W2IrNi (Pmm2)

W2IrNi was modelled from W2IrPt (Pmm2; itself made from MoIr by substitution) by replacing Pt by Ni.

PBE: plane-wave DFT (VASP), gave the structure
MACE-MPA-0: machine-learned potential, relaxed for itself

Computing times, on virtual CPUs of a shared server
Method | k-points | One run
PBE (VASP) | 12×8×7 | 2.2 min on 1 CPU
MACE-MPA-0 | n/a | under 1 s on 1 CPU
One run is the wall time to compute the 4-atom cell from scratch, at fixed geometry with those k-points, plus any analysis of its bands, orbitals and charges, which differs between methods.

The density of states is a broadened average over interpolated bands, and can be 20% or more from the value at the Fermi level itself. The properties listed below are for a state with no moment on Ni. The Fermi velocity is from interpolated bands, which at times puts it 10 to 20% too low.

The crystal is orthorhombic (Pmm2). Its primitive cell in POSCAR format:
W2IrNi
1.0
-2.748 0 0
0 4.3828 0
0 0 -4.7829
W Ir Ni
2 1 1
Direct
0 0 0.8199
0 0.5 0.1674
0.5 0 0.3377
0.5 0.5 0.675

At 0 K, PBE finds no imaginary vibration at the zone centre.

Property | PBE | MACE-MPA-0
Formation energy (eV/atom) | −0.131 | −0.111
Volume per atom (Å³) | 14.40 | 14.26
Bulk modulus (GPa) | n/a | 309
Density of states at E_F (states/eV per atom) | 0.68 | n/a
Highest phonon at Γ (cm⁻¹) | 221 | 181
Mean Fermi velocity (10⁵ m/s) | 4.2 | n/a

It has no band gap in PBE, and the states at the Fermi level are mainly W d and Ni d.